Relaxed structures: Pb7S5SeTe

One point defect at a time was put into Pb7S5SeTe: S vacancy (site 2 of 5); Se-on-S antisite (site 3 of 5). The perfect cell has 42 atoms. Its lattice was held, and the atoms relaxed.

Pb7S5SeTe (Cm), relaxed in HSE06:
{"group": "Cm", "cell": {"a": 7.437, "b": 4.294, "c": 24.687, "beta": 95.76}, "sites": [["Pb", "2a", 0.0724, 0.5, 0.7171], ["Pb", "2a", 0.1439, 0, 0.4317], ["Pb", "2a", 0.2099, 0.5, 0.1294], ["Pb", "2a", 0.2851, 0, 0.8549], ["Pb", "2a", 0.3598, 0.5, 0.5796], ["Pb", "2a", 0.4317, 0, 0.295], ["Pb", "2a", 0.4976, 0.5, 0.9925], ["S", "2a", 0.1412, 0.5, 0.9237], ["S", "2a", 0.216, 0, 0.6481], ["S", "2a", 0.2876, 0.5, 0.3629], ["S", "2a", 0.3538, 0, 0.0614], ["S", "2a", 0.4286, 0.5, 0.7859], ["Se", "2a", 0.0018, 0.5, 0.5055], ["Te", "2a", 0.0707, 0, 0.2122]]}

Pb7S5SeTe (Cm), relaxed in PBEsol:
{"group": "Cm", "cell": {"a": 7.356, "b": 4.247, "c": 24.383, "beta": 95.77}, "sites": [["Pb", "2a", 0.0725, 0.5, 0.7173], ["Pb", "2a", 0.144, 0, 0.4319], ["Pb", "2a", 0.2096, 0.5, 0.1288], ["Pb", "2a", 0.285, 0, 0.8547], ["Pb", "2a", 0.36, 0.5, 0.58], ["Pb", "2a", 0.4318, 0, 0.2954], ["Pb", "2a", 0.4974, 0.5, 0.9921], ["S", "2a", 0.1411, 0.5, 0.9236], ["S", "2a", 0.2161, 0, 0.6484], ["S", "2a", 0.2877, 0.5, 0.3631], ["S", "2a", 0.3536, 0, 0.061], ["S", "2a", 0.4286, 0.5, 0.786], ["Se", "2a", 0.0019, 0.5, 0.5057], ["Te", "2a", 0.0707, 0, 0.2121]]}

A neutral S vacancy (site 2 of 5) in Pb7S5SeTe (Cm), 42-atom cell, relaxed in HSE06:
41
Lattice="0 -7.4372 0 6.4408 3.7186 0 -2.1469 1.2395 24.5626" pbc="T T T"
Pb 2.144 -3.72 0.179
Pb -0.006 0.003 0.179
Pb 4.294 0.003 0.179
S 0.001 -4.96 1.839
S 4.296 2.479 1.839
S 2.145 -1.239 1.857
Pb 0.003 -2.467 3.583
Pb 4.294 -2.479 3.584
Pb 2.138 1.231 3.583
S -0.001 0.001 5.24
S 2.148 -3.72 5.263
S 4.295 0 5.263
Pb -0.001 -4.952 6.989
Pb 2.153 -1.243 6.991
Pb 4.288 2.477 6.989
S 0.001 -2.506 8.666
S 4.269 -2.465 8.665
S 2.171 1.252 8.666
Pb 2.148 -3.719 10.365
Pb 0.002 -0.001 10.433
Pb 4.294 -0.001 10.365
Se 0.001 -4.957 12.203
Se 2.147 -1.24 12.206
Se 4.293 2.477 12.203
Pb 4.358 -2.516 14.037
Pb 0 -2.41 14.031
Pb 2.087 1.205 14.031
S 2.151 -3.716 15.63
S 4.293 -0.005 15.63
Pb 0 -4.97 17.262
Pb 2.136 -1.233 17.261
Pb 4.304 2.485 17.262
Te 0.001 -2.489 19.268
Te 4.286 -2.474 19.26
Te 2.156 1.244 19.268
Pb -0.001 0.001 21.293
Pb 2.145 -3.718 21.383
Pb 4.292 0.001 21.383
S 0.002 -4.938 23.002
S 2.163 -1.249 22.999
S 4.278 2.467 23.002

A neutral S vacancy (site 2 of 5) in Pb7S5SeTe (Cm), 42-atom cell, relaxed in PBEsol:
41
Lattice="0 -7.3563 0 6.3707 3.6781 0 -2.1236 1.226 24.2594" pbc="T T T"
Pb 2.122 -3.677 0.175
Pb -0.002 0.001 0.176
Pb 4.245 0 0.175
S 0.001 -4.9 1.831
S 2.127 -1.228 1.838
S 4.244 2.449 1.831
Pb 4.246 -2.452 3.533
Pb 0.001 -2.448 3.532
Pb 2.121 1.223 3.532
S 2.123 -3.683 5.203
S -0.004 0.002 5.197
S 4.251 0.003 5.203
Pb 0 -4.904 6.891
Pb 2.126 -1.227 6.891
Pb 4.247 2.452 6.891
S 0.002 -2.46 8.567
S 4.235 -2.445 8.569
S 2.132 1.228 8.567
Pb 2.125 -3.678 10.226
Pb 4.247 -0.001 10.226
Pb 0.002 -0.001 10.278
Se -0.001 -4.88 12.065
Se 2.144 -1.238 12.071
Se 4.226 2.441 12.065
Pb 4.309 -2.488 13.864
Pb -0.001 -2.385 13.862
Pb 2.065 1.193 13.862
S 2.127 -3.674 15.443
S 4.245 -0.005 15.443
Pb 0.001 -4.94 17.022
Pb 2.088 -1.206 17.019
Pb 4.279 2.469 17.022
Te 0.002 -2.476 19.027
Te 4.227 -2.44 19.02
Te 2.145 1.236 19.027
Pb -0.003 0.002 21.036
Pb 2.123 -3.678 21.121
Pb 4.246 0 21.121
S -0.001 -4.896 22.73
S 2.136 -1.233 22.727
S 4.24 2.448 22.73

A neutral S vacancy (site 2 of 5) in Pb7S5SeTe (Cm), 42-atom cell, relaxed in r2SCAN:
41
Lattice="0 -7.4514 0 6.4531 3.7257 0 -2.151 1.2419 24.563" pbc="T T T"
Pb 2.149 -3.725 0.181
Pb -0.003 0.002 0.18
Pb 4.301 0.002 0.181
S 0.001 -4.967 1.848
S 4.302 2.482 1.848
S 2.152 -1.242 1.861
Pb 0.002 -2.477 3.582
Pb 4.301 -2.483 3.582
Pb 2.146 1.237 3.582
S 2.151 -3.728 5.265
S -0.002 0.001 5.251
S 4.305 0.001 5.265
Pb 0 -4.965 6.984
Pb 2.154 -1.244 6.987
Pb 4.3 2.483 6.984
S 0.002 -2.502 8.668
S 4.284 -2.473 8.668
S 2.168 1.249 8.668
Pb 2.152 -3.726 10.363
Pb 0.003 -0.001 10.42
Pb 4.302 -0.001 10.363
Se 0 -4.957 12.204
Se 2.16 -1.247 12.208
Se 4.293 2.478 12.204
Pb 4.367 -2.521 14.034
Pb -0.001 -2.413 14.03
Pb 2.09 1.207 14.03
S 2.155 -3.722 15.627
S 4.301 -0.005 15.627
Pb 2.13 -1.23 17.249
Pb 0.001 -4.988 17.252
Pb 4.32 2.494 17.252
Te 0.001 -2.499 19.268
Te 4.289 -2.476 19.261
Te 2.165 1.248 19.268
Pb -0.002 0.001 21.295
Pb 2.15 -3.725 21.384
Pb 4.301 0 21.384
S 0.001 -4.952 23.011
S 2.167 -1.251 23.009
S 4.289 2.476 23.011

A neutral Se-on-S antisite (site 3 of 5) in Pb7S5SeTe (Cm), 42-atom cell, relaxed in HSE06:
42
Lattice="0 -7.4372 0 6.4408 3.7186 0 -2.1469 1.2395 24.5626" pbc="T T T"
Pb 2.148 -3.719 0.173
Pb -0.001 0.002 0.173
Pb 4.292 0 0.173
S -0.001 -4.971 1.856
S 2.158 -1.233 1.856
S 4.285 2.484 1.856
Pb 4.293 -2.478 3.533
Pb 2.146 1.24 3.533
Pb -0.001 -2.479 3.559
S 2.13 -3.709 5.23
S 0 -0.02 5.23
S 4.311 0.01 5.23
Pb 0 -5.003 6.912
Pb 2.186 -1.217 6.912
Pb 4.254 2.502 6.913
Se 0 -2.479 8.646
S 4.294 -2.479 8.641
S 2.147 1.239 8.641
Pb 2.188 -3.742 10.362
Pb 0 0.047 10.362
Pb 4.253 -0.024 10.362
Se 0 -4.939 12.176
Se 2.13 -1.249 12.176
Se 4.311 2.469 12.176
Pb 0 -2.479 13.978
Pb 4.294 -2.479 13.983
Pb 2.147 1.24 13.983
S 2.155 -3.723 15.665
S 0.001 0.009 15.665
S 4.286 -0.005 15.665
Pb 0 -4.959 17.328
Pb 2.147 -1.239 17.328
Pb 4.293 2.479 17.329
Te 0 -2.479 19.361
Te 4.294 -2.479 19.354
Te 2.147 1.239 19.354
Pb 2.147 -3.719 21.383
Pb -0.002 -0.002 21.383
Pb 4.295 0.003 21.383
S 4.296 2.478 23.043
S 0 -4.957 23.052
S 2.146 -1.241 23.052

A neutral Se-on-S antisite (site 3 of 5) in Pb7S5SeTe (Cm), 42-atom cell, relaxed in PBEsol:
42
Lattice="0 -7.3563 0 6.3707 3.6781 0 -2.1236 1.226 24.2594" pbc="T T T"
Pb 2.123 -3.678 0.18
Pb -0.001 0 0.18
Pb 4.247 0 0.18
S 0 -4.913 1.837
S 2.131 -1.222 1.837
S 4.241 2.456 1.837
Pb -0.001 -2.452 3.506
Pb 4.246 -2.452 3.496
Pb 2.123 1.227 3.496
S 2.107 -3.668 5.163
S 0 -0.02 5.163
S 4.265 0.01 5.163
Pb 0 -4.949 6.82
Pb 2.163 -1.203 6.82
Pb 4.207 2.475 6.821
Se 0 -2.452 8.534
S 4.248 -2.452 8.528
S 2.124 1.226 8.528
Pb 2.166 -3.703 10.225
Pb 0 0.049 10.225
Pb 4.204 -0.025 10.225
Se 0 -4.883 12.022
Se 2.105 -1.237 12.022
Se 4.266 2.441 12.022
Pb 0 -2.452 13.812
Pb 4.247 -2.452 13.804
Pb 2.123 1.226 13.804
S 2.131 -3.682 15.468
S 0 0.008 15.468
S 4.24 -0.004 15.468
Pb 0 -4.904 17.106
Pb 2.123 -1.226 17.106
Pb 4.248 2.452 17.106
Te 0 -2.452 19.124
Te 4.247 -2.452 19.119
Te 2.124 1.226 19.119
Pb 2.123 -3.678 21.135
Pb -0.001 0 21.135
Pb 4.247 0.001 21.135
S 0 -4.904 22.776
S 2.123 -1.227 22.776
S 4.248 2.452 22.771

A neutral Se-on-S antisite (site 3 of 5) in Pb7S5SeTe (Cm), 42-atom cell, relaxed in r2SCAN:
42
Lattice="0 -7.4514 0 6.4531 3.7257 0 -2.151 1.2419 24.563" pbc="T T T"
Pb 2.151 -3.726 0.178
Pb -0.001 0.001 0.178
Pb 4.301 0 0.178
S 0 -4.979 1.86
S 2.161 -1.236 1.86
S 4.294 2.489 1.859
Pb 4.301 -2.483 3.536
Pb 2.15 1.242 3.536
Pb -0.001 -2.483 3.557
S 2.134 -3.716 5.23
S 0 -0.02 5.229
S 4.32 0.01 5.229
Pb 0 -5.013 6.91
Pb 2.19 -1.219 6.91
Pb 4.262 2.507 6.911
Se 0 -2.484 8.642
S 4.302 -2.484 8.638
S 2.151 1.242 8.638
Pb 2.192 -3.749 10.358
Pb 0 0.047 10.358
Pb 4.261 -0.024 10.358
Se 0 -4.948 12.173
Se 2.135 -1.252 12.173
Se 4.319 2.474 12.173
Pb 0 -2.484 13.976
Pb 4.302 -2.484 13.979
Pb 2.151 1.242 13.979
S 2.159 -3.73 15.661
S 0.001 0.009 15.661
S 4.295 -0.005 15.661
Pb 0 -4.968 17.325
Pb 2.151 -1.242 17.325
Pb 4.302 2.484 17.326
Te 0 -2.484 19.362
Te 4.302 -2.484 19.356
Te 2.151 1.242 19.356
Pb 2.151 -3.726 21.39
Pb -0.002 -0.001 21.39
Pb 4.302 0.002 21.39
S 0 -4.966 23.059
S 2.15 -1.243 23.059
S 4.304 2.483 23.051
